Crystal record: LiLa2ZnIn2 (P-6m2)

This crystal was modelled from LiGd2ZnIn2 (P-6m2; itself made from GdZnIn by substitution) by replacing Gd by La.

Method
PBE: plane-wave DFT (VASP), gave the structure
PET-OMat-S: machine-learned potential, relaxed for itself

Computing times, on virtual CPUs of a shared server
Method | k-points | One run
PBE (VASP) | 9×9×5 | 95 s on 2 CPUs
PET-OMat-S | n/a | under 1 s on 1 CPU
One run is the wall time to compute the 6-atom cell from scratch, at fixed geometry with those k-points, plus any analysis of its bands, orbitals and charges, which differs between methods.

A machine-learned potential finds that this structure, once disturbed, distorts and gains at least 32 meV per atom. The density of states is a broadened average over interpolated bands, and can be 20% or more from the value at the Fermi level itself.

Properties
Method | Formation energy (eV/atom) | Volume per atom (Å³) | Bulk modulus (GPa) | Density of states at E_F (states/eV per atom)
PBE | −0.386 | 26.41 | n/a | 1.12
PET-OMat-S | −0.396 | 26.64 | 40 | n/a

It has no band gap in PBE, and the states at the Fermi level are mainly La d and In p.

Stability
At 0 K, PET-OMat-S finds it unstable, with imaginary vibration at the zone centre (down to 60i cm⁻¹).

Structure
The crystal is hexagonal (P-6m2). Its primitive cell in POSCAR format:
LiLa2ZnIn2
1.0
4.9458 0 0
-2.4729 4.2832 0
0 0 7.48
Li Zn In La
1 1 2 2
Direct
0.3333 0.6667 0
0 0 0.5
0 0 0
0.3333 0.6667 0.5
0.6667 0.3333 0.2508
0.6667 0.3333 0.7492